Relaxed structures: MgZn2O3

One point defect at a time was put into MgZn2O3: O vacancy (site 1 of 6); Mg vacancy (site 2 of 2); Zn interstitial. The perfect cell has 36 atoms. Its lattice was held, and the atoms relaxed.

A neutral O vacancy (site 1 of 6) in MgZn2O3 (P3m1), 36-atom cell, relaxed in PBEsol (Quantum ESPRESSO):
{"group": "P31m", "cell": {"a": 5.635, "c": 15.478}, "sites": [["Mg", "3c", 0, 0.6665, 0.3276], ["Mg", "3c", 0, 0.6701, 0.0008], ["O", "1a", 0, 0, 0.6264], ["O", "1a", 0, 0, 0.9607], ["O", "2b", "1/3", "2/3", 0.2942], ["O", "2b", "1/3", "2/3", 0.6249], ["O", "2b", "1/3", "2/3", 0.9637], ["O", "3c", 0, 0.6653, 0.7941], ["O", "3c", 0, 0.6688, 0.4557], ["O", "3c", 0, 0.6743, 0.1295], ["Zn", "1a", 0, 0, 0.1866], ["Zn", "1a", 0, 0, 0.4987], ["Zn", "1a", 0, 0, 0.8335], ["Zn", "2b", "1/3", "2/3", 0.1652], ["Zn", "2b", "1/3", "2/3", 0.4967], ["Zn", "2b", "1/3", "2/3", 0.8356], ["Zn", "3c", 0, 0.6655, 0.666]]}

A neutral Mg vacancy (site 2 of 2) in MgZn2O3 (P3m1), 36-atom cell, spin-polarized, relaxed in PBEsol (Quantum ESPRESSO):
{"group": "P31m", "cell": {"a": 5.635, "c": 15.478}, "sites": [["Mg", "1a", 0, 0, 0.9966], ["Mg", "2b", "1/3", "2/3", 0.3351], ["Mg", "2b", "1/3", "2/3", 0.9965], ["O", "1a", 0, 0, 0.1243], ["O", "1a", 0, 0, 0.4755], ["O", "1a", 0, 0, 0.7924], ["O", "2b", "1/3", "2/3", 0.1239], ["O", "2b", "1/3", "2/3", 0.4632], ["O", "2b", "1/3", "2/3", 0.7948], ["O", "3c", 0, 0.3328, 0.9599], ["O", "3c", 0, 0.3368, 0.6293], ["O", "3c", 0, 0.3681, 0.2892], ["Zn", "1a", 0, 0, 0.6635], ["Zn", "2b", "1/3", "2/3", 0.6671], ["Zn", "3c", 0, 0.33, 0.1683], ["Zn", "3c", 0, 0.3314, 0.4996], ["Zn", "3c", 0, 0.3317, 0.8329]]}

A neutral Zn interstitial in MgZn2O3 (P3m1), 36-atom cell, relaxed in PBEsol (Quantum ESPRESSO):
37
Lattice="4.8797 2.8173 0 4.8797 -2.8173 0 0 0 -15.4776" pbc="T T T"
Mg 4.775 -1.051 -15.411
Mg 3.097 1.777 -15.419
O 1.618 -0.924 -13.576
O 4.883 -0.961 -13.45
O 8.105 -0.946 -13.451
Zn 4.899 0.949 -12.92
Zn 8.083 0.957 -12.888
Zn 1.617 0.891 -12.836
O 5.009 1.024 -10.968
O 3.298 -1.79 -10.934
O 1.712 0.967 -10.882
Mg 8.247 -0.869 -10.465
Mg 4.953 -0.858 -10.446
Mg 1.711 -0.885 -10.229
O 5.053 -0.757 -8.502
O 3.514 2.027 -8.521
O 1.845 -0.78 -8.203
Zn 6.719 -1.58 -7.929
Zn 3.533 -1.791 -7.749
Zn 5.021 1.05 -7.705
O 4.493 -2.188 -6.014
O 6.891 -0.727 -6.039
O 4.652 0.712 -5.786
Zn 1.451 0.363 -5.511
Zn 3.672 -0.741 -5.018
Zn 6.386 0.872 -5.018
Zn 3.623 2.085 -4.964
O 4.632 -1.072 -3.194
O 3.08 1.753 -3.105
O 6.257 1.634 -2.981
Zn 1.402 0.776 -2.625
Zn 4.633 0.731 -2.407
Zn 7.953 0.801 -2.43
O 6.37 -1.948 -0.636
O 4.718 0.825 -0.464
O 8.026 0.836 -0.491
Mg 6.376 1.807 -0.064
